Relaxed structures: AgNCO

The amount of Cl in AgNCO was varied, by putting it in place of one O atom in cells of 48, 32 and 16 atoms. In each cell the atoms and the lattice relaxed.

AgNCO (Cmcm), relaxed in LDA (VASP) (doubtful: it relaxed to a cell whose proportions differ from the given one's by over 8%):
{"group": "Cmcm", "cell": {"a": 3.89, "b": 10.562, "c": 5.529}, "sites": [["Ag", "4a", 0, 0, 0], ["C", "4c", 0, 0.1491, 0.25], ["N", "4c", 0, 0.2609, 0.25], ["O", "4c", 0, 0.3773, 0.25]]}

AgNCO (Cmcm), relaxed in HSE06+D3(BJ) (our DFT code):
{"group": "Cmcm", "cell": {"a": 3.888, "b": 10.8, "c": 5.854}, "sites": [["Ag", "4a", 0, 0, 0], ["C", "4c", 0, 0.1466, 0.75], ["N", "4c", 0, 0.2546, 0.75], ["O", "4c", 0, 0.3676, 0.75]]}

Cl substituting for O in AgNCO (Cmcm), 8.33% Cl, spin-polarized, relaxed in rVV10 (our DFT code):
48
Lattice="-5.5213 -5.6342 -6.2221 5.5213 5.4548 -6.0455 5.5192 -5.6322 -6.2221" pbc="T T T"
Ag 5.375 -5.654 -15.373
N 1.841 -8.729 -14.063
C 1.841 -7.546 -14.117
O 3.816 -4.163 -13.966
N 3.824 -2.922 -13.902
C 3.833 -1.736 -13.83
N 7.363 -2.993 -13.711
C 7.364 -1.812 -13.608
Ag 1.841 -5.972 -12.684
Ag 3.799 -0.201 -12.282
Ag 10.928 -0.2 -12.281
Ag 5.484 -5.661 -12.237
N 1.839 -3.917 -11.727
C -0.258 -9.64 -11.006
N -0.021 -8.476 -10.962
O 0.192 -7.248 -10.91
O 3.491 -7.246 -10.912
C 5.493 -4.076 -10.782
N 5.488 -2.892 -10.755
C 1.841 -4.486 -10.694
O 5.49 -1.645 -10.728
O 9.239 -1.646 -10.724
Cl 1.844 -1.131 -10.508
Ag -1.683 -5.637 -9.285
Ag 5.364 -5.633 -9.285
Ag 7.363 -0.244 -9.288
Ag 3.832 -0.02 -9.153
Ag 1.842 -5.756 -9.061
O -3.679 -4.346 -7.787
O -0.023 -3.96 -7.73
O 3.707 -3.957 -7.731
O 5.389 1.473 -7.746
N 5.381 2.714 -7.681
N -0.061 -2.723 -7.626
N 3.747 -2.721 -7.628
O 1.844 1.398 -7.606
C 5.372 3.899 -7.608
C -0.107 -1.539 -7.538
C 3.795 -1.536 -7.539
Ag 1.844 -5.584 -6.192
Ag 3.724 -0.027 -6.015
C -1.579 -4.006 -4.786
C 1.843 -4.054 -4.659
N -1.815 -2.842 -4.742
N 1.843 -2.868 -4.59
C 3.713 1.556 -4.558
O 1.843 -1.63 -4.514
N 3.719 2.74 -4.531

Cl substituting for O in AgNCO (Cmcm), 8.33% Cl, spin-polarized, relaxed in r2SCAN+D3(BJ) (our DFT code):
48
Lattice="-5.4807 -5.5652 -6.0789 5.4811 5.4021 -5.9195 5.4813 -5.5655 -6.0792" pbc="T T T"
Ag 5.332 -5.589 -15.031
N 1.828 -8.621 -13.757
C 1.827 -7.447 -13.815
O 3.791 -4.125 -13.667
N 3.798 -2.899 -13.612
C 3.803 -1.724 -13.543
N 7.314 -2.987 -13.378
C 7.315 -1.816 -13.28
Ag 1.823 -5.897 -12.388
Ag 5.42 -5.583 -11.964
Ag 3.757 -0.19 -12.021
Ag 10.862 -0.188 -12.018
N 1.825 -3.853 -11.462
C -0.257 -9.51 -10.749
N -0.018 -8.358 -10.698
O 3.462 -7.149 -10.652
O 0.198 -7.147 -10.644
C 5.443 -3.993 -10.543
N 5.441 -2.819 -10.52
O 5.444 -1.588 -10.497
O 9.179 -1.588 -10.491
C 1.832 -4.43 -10.444
Cl 1.831 -1.06 -10.268
Ag -1.665 -5.554 -9.076
Ag 5.321 -5.552 -9.078
Ag 7.31 -0.201 -9.085
Ag 3.818 -0.021 -8.954
Ag 1.838 -5.735 -8.854
O -3.653 -4.287 -7.621
O 5.348 1.446 -7.592
O -0.02 -3.938 -7.547
O 3.685 -3.934 -7.544
N -0.071 -2.718 -7.453
N 3.735 -2.714 -7.452
N 5.341 2.671 -7.534
C 5.336 3.846 -7.464
C -0.129 -1.544 -7.369
C 3.793 -1.54 -7.37
O 1.831 1.352 -7.407
Ag 1.832 -5.505 -6.05
Ag 3.721 -0.016 -5.883
C -1.563 -3.945 -4.675
C 1.831 -3.959 -4.554
N -1.803 -2.794 -4.625
N 1.831 -2.784 -4.5
C 3.697 1.573 -4.459
O 1.83 -1.56 -4.442
N 3.7 2.747 -4.436

Cl substituting for O in AgNCO (Cmcm), 12.5% Cl, spin-polarized, relaxed in rVV10 (our DFT code):
32
Lattice="5.9404 -6.2649 0 1.3481 5.5575 5.9785 -1.3481 -5.5575 5.9785" pbc="T T T"
N 2.773 -3.868 1.495
Cl 1.355 -1.356 1.495
Ag 5.908 -5.94 3.022
Ag 3.702 -0.776 3
N 1.674 3.213 4.332
O 4.031 -4.76 4.44
O 1.838 1.991 4.362
N 3.847 -3.524 4.459
C 3.654 -2.355 4.472
O 0.49 -3.566 4.606
N 0.326 -2.344 4.636
C 0.194 -1.162 4.649
Ag 4.56 -11.497 5.945
Ag 3.226 -0.805 5.925
Ag 2.354 -6.333 5.968
Ag 0.25 0.448 6.042
C 4.499 -9.923 7.473
N 4.383 -8.745 7.473
O 4.258 -7.506 7.473
C 2.444 -4.721 7.473
C 5.914 -4.239 7.473
N 2.051 -3.599 7.473
N 5.614 -3.094 7.473
O 1.665 -2.42 7.473
O 5.326 -1.884 7.473
C 3.509 0.686 7.473
Ag 0.25 0.448 8.904
Ag 3.226 -0.805 9.021
C 0.194 -1.162 10.297
O 4.031 -4.76 10.506
N 3.847 -3.524 10.487
C 3.654 -2.355 10.474

Cl substituting for O in AgNCO (Cmcm), 12.5% Cl, spin-polarized, relaxed in r2SCAN+D3(BJ) (our DFT code):
32
Lattice="5.8268 -6.2051 0 1.3353 5.5167 5.8761 -1.3353 -5.5167 5.8761" pbc="T T T"
N 2.641 -3.863 1.469
Cl 1.317 -1.287 1.469
Ag 3.656 -0.779 2.948
Ag 5.784 -5.877 2.972
N 1.652 3.2 4.243
O 1.782 1.99 4.275
O 3.974 -4.74 4.351
N 3.798 -3.519 4.37
C 3.613 -2.359 4.385
O 0.446 -3.527 4.539
N 0.317 -2.317 4.572
C 0.225 -1.141 4.591
Ag 4.449 -11.394 5.842
Ag 3.116 -0.82 5.804
Ag 2.321 -6.296 5.866
Ag 0.292 0.478 5.946
C 4.377 -9.833 7.345
N 4.294 -8.662 7.345
O 4.195 -7.438 7.345
C 2.421 -4.684 7.345
C 5.799 -4.153 7.345
N 2.031 -3.572 7.345
N 5.497 -3.019 7.345
O 1.649 -2.409 7.345
O 5.207 -1.826 7.345
C 3.356 0.665 7.345
Ag 0.292 0.478 8.744
Ag 3.116 -0.82 8.886
C 0.225 -1.141 10.1
O 3.974 -4.74 10.339
N 3.798 -3.519 10.321
C 3.613 -2.359 10.305

Cl substituting for O in AgNCO (Cmcm), 12.5% Cl, spin-polarized, relaxed in HSE06+D3(BJ) (our DFT code):
32
Lattice="6.0729 -6.1075 0 1.4081 5.4463 5.9353 -1.4081 -5.4463 5.9353" pbc="T T T"
N 2.838 -3.676 1.484
Cl 1.276 -1.301 1.484
Ag 6.058 -5.803 2.989
Ag 3.735 -0.748 2.967
O 1.854 1.906 4.339
N 1.721 3.107 4.311
O 4.189 -4.642 4.393
N 3.983 -3.436 4.424
C 3.766 -2.291 4.45
O 0.446 -3.54 4.564
N 0.313 -2.339 4.592
C 0.197 -1.175 4.608
Ag 4.65 -11.249 5.914
Ag 2.327 -6.194 5.936
Ag 3.416 -0.746 5.898
Ag 0.174 0.418 6
C 4.56 -9.713 7.419
N 4.461 -8.553 7.419
O 4.337 -7.344 7.419
C 2.384 -4.6 7.419
C 6.005 -4.128 7.419
N 2.07 -3.474 7.419
N 5.748 -2.992 7.419
O 1.757 -2.3 7.419
O 5.505 -1.798 7.419
C 3.673 0.762 7.419
Ag 0.174 0.418 8.838
Ag 3.416 -0.746 8.94
C 0.197 -1.175 10.23
O 4.189 -4.642 10.445
N 3.983 -3.436 10.414
C 3.766 -2.291 10.388

Cl substituting for O in AgNCO (Cmcm), 25% Cl, relaxed in rVV10 (our DFT code):
16
Lattice="3.4359 -5.8244 0 4.4524 -0.6661 6.0804 -4.4524 0.6661 6.0804" pbc="T T T"
Cl 1.632 -1.889 1.52
Ag 0.354 -0.06 3.006
O 0.719 -3.818 4.54
N 0.396 -2.627 4.549
O 5.171 -4.484 4.581
N 4.848 -3.293 4.572
C 0.036 -1.492 4.584
Ag -4.098 0.606 6.115
Ag -0.461 -0.136 6.163
C 2.952 -4.307 7.6
C -0.411 -3.64 7.6
N 2.845 -3.122 7.6
N -0.134 -2.499 7.6
O 2.74 -1.892 7.6
Ag -0.461 -0.136 9.038
C 0.036 -1.492 10.617

Cl substituting for O in AgNCO (Cmcm), 25% Cl, relaxed in LDA (VASP):
16
Lattice="3.4361 -5.716 0 4.3851 -0.6935 5.804 -4.3851 0.6935 5.804" pbc="T T T"
Cl 1.639 -1.839 1.451
Ag 3.887 -5.744 2.852
O 0.62 -3.761 4.277
N 0.33 -2.577 4.273
C 0.004 -1.438 4.323
O 5.006 -4.455 4.429
N 4.715 -3.27 4.433
Ag -0.498 -5.051 5.854
Ag -0.489 -0.206 5.901
C 2.956 -4.272 7.255
C -0.247 -3.485 7.255
N 2.891 -3.089 7.255
N -0.047 -2.327 7.255
O 2.82 -1.874 7.255
Ag -0.489 -0.206 8.609
C 0.004 -1.438 10.187

Cl substituting for O in AgNCO (Cmcm), 25% Cl, relaxed in r2SCAN+D3(BJ) (our DFT code):
16
Lattice="3.4654 -5.7466 0 4.4732 -0.6675 5.9978 -4.4732 0.6675 5.9978" pbc="T T T"
Cl 1.672 -1.853 1.499
Ag 3.862 -5.804 2.951
O 5.13 -4.447 4.546
O 0.656 -3.78 4.45
N 4.817 -3.27 4.539
N 0.344 -2.602 4.457
C -0.003 -1.474 4.498
Ag -0.611 -5.137 6.046
Ag -0.495 -0.159 6.09
C 2.99 -4.241 7.497
C -0.331 -3.563 7.497
N 2.921 -3.064 7.497
N -0.059 -2.43 7.497
O 2.852 -1.848 7.497
Ag -0.495 -0.159 8.905
C -0.003 -1.474 10.497

Cl substituting for O in AgNCO (Cmcm), 25% Cl, relaxed in HSE06+D3(BJ) (our DFT code):
16
Lattice="3.3002 -5.662 0 4.4309 -0.5565 6.0188 -4.4309 0.5565 6.0188" pbc="T T T"
Cl 1.617 -1.758 1.505
Ag 0.306 -0.062 2.972
O 5.049 -4.345 4.541
O 0.618 -3.789 4.488
N 4.764 -3.17 4.528
N 0.333 -2.614 4.5
C 0.019 -1.486 4.537
Ag -0.418 -0.108 6.102
Ag -4.124 0.494 6.056
C 2.87 -4.13 7.523
C -0.541 -3.621 7.523
N 2.782 -2.964 7.523
N -0.202 -2.513 7.523
O 2.694 -1.755 7.523
Ag -0.418 -0.108 8.945
C 0.019 -1.486 10.51
